Relaxed structures: GaB2N3

In GaB2N3, one N atom in 15 (3-fold site) was replaced by C, O or S. All runs used one cell of 30 atoms, in which the atoms and the lattice relaxed.

GaB2N3 (Imm2), relaxed in r2SCAN (VASP):
{"group": "Imm2", "cell": {"a": 2.734, "b": 8.246, "c": 3.971}, "sites": [["B", "4d", 0, 0.3288, 0.0058], ["Ga", "2a", 0, 0, 0.0019], ["N", "2b", 0, 0.5, 0.1752], ["N", "4d", 0, 0.1902, 0.2806]]}

C substituting for N (3-fold site) in GaB2N3 (Imm2), 1 in 15, relaxed in r2SCAN (VASP):
30
Lattice="4.141 -4.0853 2.0082 4.1367 4.0858 -1.9984 0.005 5.4456 4.0027" pbc="T T T"
N 4.143 4.089 -1.316
B 1.419 0.004 0.02
Ga 4.13 0.024 0.035
B 6.856 0.003 0.027
Ga 4.116 2.733 0.032
Ga 4.156 5.443 0.014
N 2.558 -0.019 1.124
N 5.706 0.018 1.113
C 2.557 2.714 1.126
N 5.715 2.726 1.132
N 5.712 5.429 1.146
N 2.579 5.46 1.12
B 2.704 -1.365 2.03
B 5.556 -1.357 2.03
B 2.727 1.367 2.033
B 5.569 1.366 2.029
B 2.738 4.093 2.029
B 5.566 4.085 2.037
B 2.724 6.814 2.022
B 5.562 6.805 2.029
N 4.111 -1.367 2.687
N 4.156 1.344 2.719
N 4.152 4.097 2.723
N 4.144 6.808 2.691
N 1.582 4.085 3.137
N 6.716 4.086 3.132
N 1.572 6.792 3.103
N 6.703 6.803 3.126
Ga 4.164 -0.02 4.026
Ga 4.14 2.719 4.023

C substituting for N (3-fold site) in GaB2N3 (Imm2), 1 in 15, relaxed in PBEsol (VASP):
30
Lattice="4.1337 -4.0642 2.0056 4.1296 4.0644 -1.9967 0.0045 5.4166 3.9971" pbc="T T T"
N 4.136 4.068 -1.32
B 1.418 0.004 0.018
Ga 4.121 0.027 0.038
B 6.844 0.003 0.024
Ga 4.107 2.718 0.037
Ga 4.148 5.414 0.017
N 2.551 -0.018 1.127
N 5.698 0.017 1.113
C 2.551 2.7 1.125
N 5.708 2.71 1.133
N 2.572 5.432 1.121
N 5.706 5.399 1.146
B 2.697 -1.36 2.025
B 5.545 -1.35 2.021
B 2.72 1.354 2.03
B 5.56 1.358 2.024
B 2.73 4.074 2.026
B 5.557 4.063 2.032
B 2.718 6.779 2.016
B 5.553 6.769 2.022
N 4.105 -1.362 2.677
N 4.148 1.334 2.71
N 4.144 4.076 2.715
N 4.138 6.772 2.68
N 1.582 4.066 3.136
N 6.702 4.065 3.129
N 1.571 6.758 3.101
N 6.688 6.767 3.124
Ga 4.159 -0.023 4.024
Ga 4.132 2.704 4.02

O substituting for N (3-fold site) in GaB2N3 (Imm2), 1 in 15, relaxed in r2SCAN (VASP) (doubtful: the result may have an error that comes from the set-up or the analysis):
30
Lattice="4.1655 -4.1922 2.021 4.0933 4.1301 -2 -0.0313 5.5061 3.9334" pbc="T T T"
N 4.069 4.1 -1.257
Ga 4.089 0.053 0.004
Ga 4.081 2.653 0.038
Ga 4.099 5.511 -0.008
B 6.823 -0.06 0.053
B 1.388 -0.028 0.078
O 2.437 3.041 1.029
N 5.66 -0.024 1.11
N 5.667 2.707 1.143
N 5.692 5.448 1.072
N 2.5 5.559 1.089
N 2.544 -0.11 1.162
B 2.708 -1.469 2.046
B 5.498 -1.342 1.996
B 5.522 1.333 2.018
B 5.496 4.083 2.008
B 2.657 4.24 1.988
B 2.659 6.912 1.952
B 5.508 6.864 1.958
B 2.777 1.04 2.152
N 4.087 6.871 2.547
N 4.134 -1.425 2.715
N 4.122 1.311 2.719
N 4.073 4.115 2.659
N 1.559 4.149 3.092
N 6.63 4.098 3.101
N 6.636 6.829 3.083
N 1.539 6.928 3.1
Ga 4.115 2.733 3.981
Ga 4.137 -0.073 4.055

O substituting for N (3-fold site) in GaB2N3 (Imm2), 1 in 15, relaxed in PBEsol (VASP) (doubtful: the result may have an error that comes from the set-up or the analysis):
30
Lattice="4.1594 -4.1723 2.0116 4.0901 4.1119 -1.9933 -0.0315 5.4857 3.9275" pbc="T T T"
N 4.067 4.094 -1.261
B 6.816 -0.053 0.046
Ga 4.088 0.034 0.006
Ga 4.091 2.665 0.029
Ga 4.091 5.496 0
B 1.39 -0.017 0.067
O 2.44 3 1.035
N 5.659 -0.022 1.109
N 5.663 2.698 1.138
N 5.68 5.429 1.083
N 2.494 5.533 1.094
N 2.54 -0.099 1.153
B 2.707 -1.455 2.033
B 5.492 -1.344 1.984
B 5.515 1.329 2.01
B 5.492 4.07 2.001
B 2.654 4.217 1.987
B 5.5 6.838 1.958
B 2.653 6.884 1.956
B 2.766 1.053 2.143
N 4.078 6.845 2.566
N 4.128 -1.414 2.697
N 4.117 1.311 2.704
N 4.068 4.093 2.65
N 1.556 4.128 3.09
N 6.62 4.083 3.099
N 6.626 6.804 3.08
N 1.537 6.895 3.098
Ga 4.128 -0.07 4.043
Ga 4.109 2.718 3.975

S substituting for N (3-fold site) in GaB2N3 (Imm2), 1 in 15, relaxed in r2SCAN (VASP):
30
Lattice="4.186 -4.1548 2.0611 4.1639 4.158 -2.0085 0.0274 5.5401 4.0657" pbc="T T T"
N 4.162 4.226 -1.296
Ga 4.374 2.806 -0.09
B 1.406 0.049 0.029
Ga 4.201 5.647 0.038
B 6.913 0.013 0.054
Ga 4.152 0.051 0.056
N 5.752 0.032 1.138
N 2.567 -0.022 1.181
N 5.784 2.744 1.212
S 2.583 2.771 1.164
N 5.791 5.451 1.232
N 2.611 5.585 1.179
B 5.419 -1.382 1.846
B 2.747 -1.428 2.037
B 2.759 6.967 2.047
B 5.616 1.364 2.115
B 5.628 4.157 2.141
B 5.619 6.886 2.1
B 2.794 1.149 2.228
B 2.798 4.383 2.21
N 4.128 -1.397 2.583
N 4.2 6.929 2.743
N 4.215 1.295 2.844
N 4.21 4.185 2.839
N 6.788 4.172 3.239
N 1.644 4.254 3.242
N 6.754 6.895 3.194
Ga 4.168 2.735 4.082
Ga 4.248 -0.141 4.152
N 5.773 2.777 5.178

S substituting for N (3-fold site) in GaB2N3 (Imm2), 1 in 15, relaxed in PBEsol (VASP):
30
Lattice="4.1773 -4.1384 2.0536 4.1552 4.1409 -2.0026 0.0262 5.5184 4.0536" pbc="T T T"
N 4.152 4.203 -1.3
Ga 4.363 2.788 -0.089
B 1.407 0.048 0.028
B 6.898 0.013 0.049
Ga 4.192 5.606 0.039
Ga 4.144 0.05 0.058
N 5.742 0.032 1.139
N 2.56 -0.027 1.18
N 5.772 2.736 1.211
S 2.572 2.758 1.162
N 5.777 5.436 1.226
N 2.604 5.564 1.173
B 5.407 -1.375 1.84
B 2.736 -1.421 2.033
B 2.756 6.937 2.039
B 5.605 1.361 2.105
B 5.614 4.137 2.129
B 5.608 6.865 2.081
B 2.79 1.146 2.218
B 2.794 4.364 2.199
N 4.12 -1.39 2.597
N 4.188 6.899 2.724
N 4.207 1.297 2.829
N 4.202 4.168 2.823
N 1.64 4.226 3.233
N 6.771 4.156 3.227
N 6.736 6.87 3.189
Ga 4.236 -0.126 4.14
Ga 4.159 2.73 4.076
N 5.764 2.761 5.167
